Relaxed structures: PdSb2

A uniaxial stress strained PdSb2 along [110]. Positive strain is tensile. The atoms and the rest of the lattice relaxed, so that the only stress is the imposed one.

PdSb2 (Pa-3), -1% uniaxial strain along [110], relaxed in PBEsol (VASP):
{"group": "P2_1/c", "cell": {"a": 6.448, "b": 6.473, "c": 6.449, "beta": 90.91}, "sites": [["Pd", "2a", 0, 0, 0], ["Pd", "2d", 0.5, 0, 0.5], ["Sb", "4e", 0.1267, 0.129, 0.3741], ["Sb", "4e", 0.3717, 0.6277, 0.371]]}

PdSb2 (Pa-3), -2% uniaxial strain along [110], relaxed in PBEsol (VASP):
{"group": "P2_1/c", "cell": {"a": 6.437, "b": 6.485, "c": 6.438, "beta": 91.86}, "sites": [["Pd", "2a", 0, 0, 0], ["Pd", "2d", 0.5, 0, 0.5], ["Sb", "4e", 0.1257, 0.1304, 0.3761], ["Sb", "4e", 0.3713, 0.6277, 0.3697]]}

PdSb2 (Pa-3), -3% uniaxial strain along [110], relaxed in PBEsol (VASP):
{"group": "P2_1/c", "cell": {"a": 6.427, "b": 6.499, "c": 6.427, "beta": 92.81}, "sites": [["Pd", "2a", 0, 0, 0], ["Pd", "2d", 0.5, 0, 0.5], ["Sb", "4e", 0.1246, 0.6317, 0.8781], ["Sb", "4e", 0.3708, 0.1279, 0.8685]]}

PdSb2 (Pa-3), -3% uniaxial strain along [110], other dimensions held, relaxed in PBEsol (VASP):
{"group": "P2_1/c", "cell": {"a": 6.365, "b": 6.461, "c": 6.365, "beta": 91.74}, "sites": [["Pd", "2a", 0, 0, 0], ["Pd", "2d", 0.5, 0, 0.5], ["Sb", "4e", 0.1256, 0.6316, 0.8763], ["Sb", "4e", 0.3715, 0.1291, 0.8703]]}
